Relaxed structures: K

Biaxial strain was applied to pure K in the (001) plane. Positive strain is tensile. The atoms and the rest of the lattice relaxed, so that the only stress is the imposed one.

K (Im-3m), relaxed in optPBE-vdW (VASP):
{"group": "Im-3m", "cell": {"a": 5.218}, "sites": [["K", "2a", 0, 0, 0]]}

K (Im-3m), -2% biaxial strain in the (001) plane, relaxed in r2SCAN (our DFT code):
{"group": "I4/mmm", "cell": {"a": 5.24, "c": 5.516}, "sites": [["K", "2a", 0, 0, 0]]}

K (Im-3m), -2% biaxial strain in the (001) plane, relaxed in PBEsol (our DFT code):
{"group": "I4/mmm", "cell": {"a": 5.109, "c": 5.385}, "sites": [["K", "2a", 0, 0, 0]]}

K (Im-3m), -2% biaxial strain in the (001) plane, relaxed in AM05 (VASP):
{"group": "I4/mmm", "cell": {"a": 5.183, "c": 5.458}, "sites": [["K", "2a", 0, 0, 0]]}

K (Im-3m), -2% biaxial strain in the (001) plane, relaxed in optPBE-vdW (VASP):
{"group": "I4/mmm", "cell": {"a": 5.114, "c": 5.391}, "sites": [["K", "2a", 0, 0, 0]]}

K (Im-3m), -2% biaxial strain in the (001) plane, relaxed in r2SCAN+rVV10 (VASP):
{"group": "I4/mmm", "cell": {"a": 5.196, "c": 5.469}, "sites": [["K", "2a", 0, 0, 0]]}

K (Im-3m), -2% biaxial strain in the (001) plane, relaxed in LDA (SIESTA):
{"group": "I4/mmm", "cell": {"a": 4.792, "c": 5.016}, "sites": [["K", "2a", 0, 0, 0]]}

K (Im-3m), -1% biaxial strain in the (001) plane, relaxed in r2SCAN (our DFT code):
{"group": "I4/mmm", "cell": {"a": 5.294, "c": 5.423}, "sites": [["K", "2a", 0, 0, 0]]}

K (Im-3m), -1% biaxial strain in the (001) plane, relaxed in PBEsol (our DFT code):
{"group": "I4/mmm", "cell": {"a": 5.161, "c": 5.291}, "sites": [["K", "2a", 0, 0, 0]]}

K (Im-3m), -1% biaxial strain in the (001) plane, relaxed in AM05 (VASP):
{"group": "I4/mmm", "cell": {"a": 5.236, "c": 5.367}, "sites": [["K", "2a", 0, 0, 0]]}

K (Im-3m), -1% biaxial strain in the (001) plane, relaxed in optPBE-vdW (VASP):
{"group": "I4/mmm", "cell": {"a": 5.166, "c": 5.297}, "sites": [["K", "2a", 0, 0, 0]]}

K (Im-3m), -1% biaxial strain in the (001) plane, relaxed in r2SCAN+rVV10 (VASP):
{"group": "I4/mmm", "cell": {"a": 5.249, "c": 5.378}, "sites": [["K", "2a", 0, 0, 0]]}

K (Im-3m), -1% biaxial strain in the (001) plane, relaxed in LDA (SIESTA):
{"group": "I4/mmm", "cell": {"a": 4.841, "c": 4.94}, "sites": [["K", "2a", 0, 0, 0]]}

K (Im-3m), +1% biaxial strain in the (001) plane, relaxed in r2SCAN (our DFT code):
{"group": "I4/mmm", "cell": {"a": 5.4, "c": 5.274}, "sites": [["K", "2a", 0, 0, 0]]}

K (Im-3m), +1% biaxial strain in the (001) plane, relaxed in PBEsol (our DFT code):
{"group": "I4/mmm", "cell": {"a": 5.265, "c": 5.141}, "sites": [["K", "2a", 0, 0, 0]]}

K (Im-3m), +1% biaxial strain in the (001) plane, relaxed in AM05 (VASP):
{"group": "I4/mmm", "cell": {"a": 5.342, "c": 5.22}, "sites": [["K", "2a", 0, 0, 0]]}

K (Im-3m), +1% biaxial strain in the (001) plane, relaxed in optPBE-vdW (VASP):
{"group": "I4/mmm", "cell": {"a": 5.27, "c": 5.146}, "sites": [["K", "2a", 0, 0, 0]]}

K (Im-3m), +1% biaxial strain in the (001) plane, relaxed in r2SCAN+rVV10 (VASP):
{"group": "I4/mmm", "cell": {"a": 5.355, "c": 5.234}, "sites": [["K", "2a", 0, 0, 0]]}

K (Im-3m), +1% biaxial strain in the (001) plane, relaxed in LDA (SIESTA):
{"group": "I4/mmm", "cell": {"a": 4.939, "c": 4.841}, "sites": [["K", "2a", 0, 0, 0]]}

K (Im-3m), +2% biaxial strain in the (001) plane, relaxed in r2SCAN (our DFT code):
{"group": "I4/mmm", "cell": {"a": 5.454, "c": 5.207}, "sites": [["K", "2a", 0, 0, 0]]}

K (Im-3m), +2% biaxial strain in the (001) plane, relaxed in PBEsol (our DFT code):
{"group": "I4/mmm", "cell": {"a": 5.317, "c": 5.071}, "sites": [["K", "2a", 0, 0, 0]]}

K (Im-3m), +2% biaxial strain in the (001) plane, relaxed in AM05 (VASP):
{"group": "I4/mmm", "cell": {"a": 5.395, "c": 5.158}, "sites": [["K", "2a", 0, 0, 0]]}

K (Im-3m), +2% biaxial strain in the (001) plane, relaxed in optPBE-vdW (VASP):
{"group": "I4/mmm", "cell": {"a": 5.322, "c": 5.076}, "sites": [["K", "2a", 0, 0, 0]]}

K (Im-3m), +2% biaxial strain in the (001) plane, relaxed in r2SCAN+rVV10 (VASP):
{"group": "I4/mmm", "cell": {"a": 5.408, "c": 5.165}, "sites": [["K", "2a", 0, 0, 0]]}

K (Im-3m), +2% biaxial strain in the (001) plane, relaxed in LDA (SIESTA):
{"group": "I4/mmm", "cell": {"a": 4.988, "c": 4.778}, "sites": [["K", "2a", 0, 0, 0]]}

K (Im-3m), +2% biaxial strain in the (001) plane, other dimensions held, relaxed in r2SCAN (our DFT code):
{"group": "I4/mmm", "cell": {"a": 5.454, "c": 5.347}, "sites": [["K", "2a", 0, 0, 0]]}

K (Im-3m), +2% biaxial strain in the (001) plane, other dimensions held, relaxed in PBEsol (our DFT code):
{"group": "I4/mmm", "cell": {"a": 5.317, "c": 5.213}, "sites": [["K", "2a", 0, 0, 0]]}

K (Im-3m), +2% biaxial strain in the (001) plane, other dimensions held, relaxed in AM05 (VASP):
{"group": "I4/mmm", "cell": {"a": 5.395, "c": 5.289}, "sites": [["K", "2a", 0, 0, 0]]}

K (Im-3m), +2% biaxial strain in the (001) plane, other dimensions held, relaxed in optPBE-vdW (VASP):
{"group": "I4/mmm", "cell": {"a": 5.322, "c": 5.218}, "sites": [["K", "2a", 0, 0, 0]]}

K (Im-3m), +2% biaxial strain in the (001) plane, other dimensions held, relaxed in r2SCAN+rVV10 (VASP):
{"group": "I4/mmm", "cell": {"a": 5.408, "c": 5.302}, "sites": [["K", "2a", 0, 0, 0]]}

K (Im-3m), +2% biaxial strain in the (001) plane, other dimensions held, relaxed in LDA (SIESTA):
{"group": "I4/mmm", "cell": {"a": 4.988, "c": 4.89}, "sites": [["K", "2a", 0, 0, 0]]}
